Crystal record: W5Se8Te2 (P3m1)

W5Se8Te2 was derived from Pt5Se8Te2 (P3m1; itself made from PtSe2 by substitution) by replacing Pt by W.

The geometry is from r2SCAN+rVV10 (VASP, 450 eV cutoff) under symmetry constraints. Single-point runs followed with the hybrid HSE06 (VASP) and the hybrid HSE12 (VASP).

Computing times, on virtual CPUs of a shared Intel Xeon server
Method | k-points | One run
r2SCAN+rVV10 (VASP) | 10×10×1 | 3.6 min on 16 CPUs
r2SCAN (VASP) | 10×10×1 | 13 min on 4 CPUs
rMS-RPBEl (VASP) | 10×10×1 | 1.8 min on 6 CPUs
HSE06 (VASP) | 10×10×1 | 38 min on 16 CPUs
HSE12 (VASP) | 10×10×1 | 37 min on 16 CPUs
One run is the wall time to compute the 15-atom cell from scratch, at fixed geometry with those k-points, plus any analysis of its bands, orbitals and charges, which differs between methods. HSE06 (VASP) takes its exact exchange from every second k-point along each axis. HSE12 (VASP) takes its exact exchange from every second k-point along each axis.

The cell's proportions changed by 56% as it relaxed. A machine-learned potential finds that this structure, once disturbed, distorts and gains at least 165 meV per atom. HSE06 tends to make a metal's bands too wide and its moments too large, so a GGA is often nearer to measurement. HSE12 tends to make a metal's bands too wide and its moments too large, so a GGA is often nearer to measurement. HSE12 is a refit of the screened hybrid HSE06, with more exact exchange. The density of states is a broadened average over interpolated bands, and can be 20% or more from the value at the Fermi level itself.

The crystal is trigonal (P3m1). Its primitive cell in POSCAR format:
W5Se8Te2
1.0
3.3583 0 0
-1.6791 2.9083 0
0 0 33.6062
Se Te W
8 2 5
Direct
0.6667 0.3333 0.1425
0.3333 0.6667 0.0485
0.6667 0.3333 0.3534
0.6667 0.3333 0.546
0.3333 0.6667 0.4522
0.6667 0.3333 0.7569
0.6667 0.3333 0.9498
0.3333 0.6667 0.8556
0.3333 0.6667 0.2489
0.3333 0.6667 0.6525
0 0 0.9991
0 0 0.191
0 0 0.4028
0 0 0.5945
0 0 0.8063

Property | Method and value
Formation energy (eV/atom) | r2SCAN+rVV10 gives −0.228
Volume per atom (Å³) | r2SCAN+rVV10 gives 21.88
Density of states within 0.4 eV of E_F (states/eV per atom) | r2SCAN+rVV10 gives 0.41, HSE06 gives 0.30, HSE12 gives 0.26

It has no band gap in r2SCAN+rVV10, and the states at the Fermi level are mainly W d and Se p. It has none in HSE06 or HSE12 either. The tight-binding model GFN1-xTB has no result, as its cell changes shape by over a third as it relaxes.